Relaxed structures: HfTi4C5

One point defect at a time was put into HfTi4C5: C vacancy (next to 4 Hf and 2 Ti); Ti vacancy (site 2 of 2). The perfect cell has 50 atoms. Its lattice was held, and the atoms relaxed.

A neutral C vacancy (next to 4 Hf and 2 Ti) in HfTi4C5 (I4/mmm), 50-atom cell, relaxed in r2SCAN:
{"group": "I4/m", "cell": {"a": 6.973, "c": 21.935}, "sites": [["C", "4e", 0, 0, 0.1038], ["C", "4e", 0, 0, 0.2991], ["C", "8h", 0.0967, 0.6976, 0], ["C", "16i", 0.0994, 0.6998, 0.2008], ["C", "16i", 0.0997, 0.7033, 0.3967], ["Hf", "2a", 0, 0, 0], ["Hf", "8h", 0.1019, 0.6968, 0.5], ["Ti", "4e", 0, 0, 0.2001], ["Ti", "4e", 0, 0, 0.3903], ["Ti", "16i", 0.1006, 0.6979, 0.2981], ["Ti", "16i", 0.1032, 0.7001, 0.1036]]}

A neutral C vacancy (next to 4 Hf and 2 Ti) in HfTi4C5 (I4/mmm), 50-atom cell, relaxed in PBEsol:
{"group": "I4/m", "cell": {"a": 6.917, "c": 21.769}, "sites": [["C", "4e", 0, 0, 0.1036], ["C", "4e", 0, 0, 0.299], ["C", "8h", 0.0963, 0.6977, 0], ["C", "16i", 0.0995, 0.6999, 0.2008], ["C", "16i", 0.0996, 0.7029, 0.3967], ["Hf", "2a", 0, 0, 0], ["Hf", "8h", 0.1016, 0.6982, 0.5], ["Ti", "4e", 0, 0, 0.2001], ["Ti", "4e", 0, 0, 0.3906], ["Ti", "16i", 0.1006, 0.6981, 0.2981], ["Ti", "16i", 0.1026, 0.7001, 0.1033]]}

A neutral Ti vacancy (site 2 of 2) in HfTi4C5 (I4/mmm), 50-atom cell, relaxed in r2SCAN (doubtful: the cell's symmetry or starting geometry may have kept it from a lower structure):
{"group": "I4", "cell": {"a": 6.973, "c": 21.935}, "sites": [["C", "2a", 0, 0, 0.0958], ["C", "2a", 0, 0, 0.3019], ["C", "2a", 0, 0, 0.5017], ["C", "2a", 0, 0, 0.7008], ["C", "2a", 0, 0, 0.901], ["C", "8c", 0.0992, 0.6992, 0.5961], ["C", "8c", 0.0998, 0.6998, 0.1995], ["C", "8c", 0.1024, 0.6872, 0.4009], ["C", "8c", 0.104, 0.7001, 0.9987], ["C", "8c", 0.104, 0.7, 0.8043], ["Hf", "2a", 0, 0, 0.1992], ["Hf", "8c", 0.1002, 0.6995, 0.7003], ["Ti", "2a", 0, 0, 0.5966], ["Ti", "2a", 0, 0, 0.804], ["Ti", "2a", 0, 0, 0.9985], ["Ti", "8c", 0.0978, 0.7038, 0.3048], ["Ti", "8c", 0.0979, 0.7042, 0.4979], ["Ti", "8c", 0.1001, 0.6986, 0.096], ["Ti", "8c", 0.1076, 0.6997, 0.9013]]}

A neutral Ti vacancy (site 2 of 2) in HfTi4C5 (I4/mmm), 50-atom cell, relaxed in PBEsol (doubtful: the cell's symmetry or starting geometry may have kept it from a lower structure):
{"group": "I4", "cell": {"a": 6.917, "c": 21.769}, "sites": [["C", "2a", 0, 0, 0.096], ["C", "2a", 0, 0, 0.3027], ["C", "2a", 0, 0, 0.5009], ["C", "2a", 0, 0, 0.7005], ["C", "2a", 0, 0, 0.901], ["C", "8c", 0.0994, 0.6994, 0.5961], ["C", "8c", 0.0998, 0.6998, 0.1997], ["C", "8c", 0.1022, 0.6892, 0.4009], ["C", "8c", 0.103, 0.6999, 0.8042], ["C", "8c", 0.1031, 0.6999, 0.9988], ["Hf", "2a", 0, 0, 0.1995], ["Hf", "8c", 0.1002, 0.6997, 0.7002], ["Ti", "2a", 0, 0, 0.5967], ["Ti", "2a", 0, 0, 0.8037], ["Ti", "2a", 0, 0, 0.9986], ["Ti", "8c", 0.0983, 0.7028, 0.3043], ["Ti", "8c", 0.0983, 0.7033, 0.498], ["Ti", "8c", 0.1, 0.6989, 0.0963], ["Ti", "8c", 0.1069, 0.6999, 0.9013]]}
